Relaxed structures from a DFT study of Ce on Sn's site in SnO2 (P42/mnm)

They can include metastable forms and reference structures, such as a clean host or a free molecule. Learned potentials proposed many of the starting structures, and made any amorphous part.

A periodic cell (CeO48Sn23, charge +1, net moment 1 μB), relaxed in DD-RSH-CAM:
72
Lattice="9.5187 0 0 0 9.5187 0 0 0 9.6027" pbc="T T T"
O 3.336 3.323 0.002
Sn 4.769 4.75 0.011
O 6.196 6.184 0.002
Ce 9.355 0.165 0.081
O 3.858 0.921 1.59
Sn 2.427 2.408 1.611
Sn 7.087 2.432 1.634
O 0.937 3.841 1.597
O 5.66 3.859 1.611
O 3.83 5.688 1.593
O 8.597 5.661 1.59
Sn 2.38 7.139 1.611
Sn 7.111 7.092 1.611
O 5.678 8.582 1.597
O 0.937 8.582 1.672
O 8.524 0.994 1.806
O 1.479 1.453 3.191
O 6.16 1.501 3.209
O 3.308 3.309 3.213
O 8.019 3.359 3.209
Sn 0.008 4.755 3.202
Sn 4.729 4.79 3.209
O 1.47 6.209 3.212
O 6.209 6.212 3.213
O 3.311 8.049 3.212
O 8.066 8.04 3.191
Sn 0.028 9.491 3.236
Sn 4.764 9.512 3.202
O 8.569 0.95 4.743
O 3.824 0.897 4.803
Sn 2.379 2.363 4.795
Sn 7.112 2.407 4.782
O 0.917 3.82 4.804
O 5.666 3.853 4.784
O 3.835 5.684 4.818
O 8.622 5.694 4.803
Sn 2.383 7.136 4.808
Sn 7.156 7.14 4.795
O 0.919 8.6 4.816
O 5.7 8.602 4.804
Sn 9.447 0.072 6.286
Sn 4.767 -0.001 6.395
O 1.469 1.434 6.421
O 6.196 1.483 6.379
O 3.313 3.295 6.38
O 8.037 3.322 6.379
Sn 4.783 4.736 6.377
Sn 0.001 4.752 6.395
O 1.476 6.205 6.416
O 6.224 6.207 6.38
O 3.314 8.042 6.416
O 8.085 8.049 6.421
O 8.554 0.965 7.835
O 0.976 8.544 7.831
O 3.861 0.928 8.002
Sn 2.433 2.421 7.989
Sn 7.103 2.416 7.969
O 0.939 3.844 7.995
O 5.681 3.839 8.001
O 3.889 5.63 7.989
O 8.591 5.657 8.002
Sn 2.49 7.029 7.994
Sn 7.099 7.086 7.989
O 5.675 8.581 7.995
O 6.293 1.416 9.602
O 1.541 1.512 9.584
O 8.103 3.225 9.602
Sn 0.007 4.747 9.6
O 1.451 6.245 9.579
O 8.007 7.978 9.584
O 3.275 8.068 9.579
Sn 4.772 9.512 9.6
